Sc8Ru2ZnCu (I4/mmm)

This crystal was built from Sc4RuZn (P4/mmm) by replacing 50% of the Zn by Cu in an ordered pattern.

Structure relaxed by r2SCAN in the program VASP. Also run on that structure: r2SCAN-L (VASP). Relaxed separately: PBEsol (Quantum ESPRESSO) and the machine-learned potential SevenNet-0.

Computing times, on virtual CPUs of a shared Intel Xeon server
Method | k-points | One run
r2SCAN (VASP) | 6×6×6 | not given
PBEsol (Quantum ESPRESSO) | 6×6×6 | 6.6 min on 8 CPUs
r2SCAN-L (VASP) | 6×6×6 | not given
SevenNet-0 | n/a | under 1 s on 1 CPU
One run is the wall time to compute the 12-atom cell from scratch, at fixed geometry with those k-points, plus any analysis of its bands, orbitals and charges, which differs between methods.

r2SCAN-L is an orbital-free form of r2SCAN, which takes the density's Laplacian in place of the kinetic energy density. The density of states is a broadened average over interpolated bands, and can be 20% or more from the value at the Fermi level itself.

The crystal is tetragonal (I4/mmm). Its primitive cell in extended XYZ format, in Å:
12
Lattice="-3.2457 3.2457 0 -3.2457 -3.2457 0 3.2457 0 11.5408" pbc="T T T"
Sc 0 0 4.138
Sc -3.246 0 4.138
Sc 0 0 7.403
Sc -3.246 0 7.403
Sc -1.623 -1.623 1.511
Sc -1.623 1.623 1.523
Sc -1.623 -1.623 10.03
Sc -1.623 1.623 10.018
Cu -1.623 -1.623 5.77
Zn -1.623 1.623 5.77
Ru 0 0 0
Ru -3.246 0 0

Method | Formation energy (eV/atom) | Volume per atom (Å³) | Density of states within 0.4 eV of E_F (states/eV per atom)
r2SCAN | −0.347 | 20.26 | 0.88
PBEsol | −0.296 | 19.42 | 1.07
SevenNet-0 | −0.342 | 20.06 | n/a
r2SCAN-L | n/a | n/a | 0.99

It has no band gap in r2SCAN, and the states at the Fermi level are mainly Sc d.

At 0 K, PBEsol in the program VASP finds no imaginary vibration at the zone centre, though SevenNet-0 finds almost no stiffness against one strain. Its r2SCAN energy of mixing from Sc4RuZn and Sc4RuCu in the P4/mmm structure is +6 meV/atom.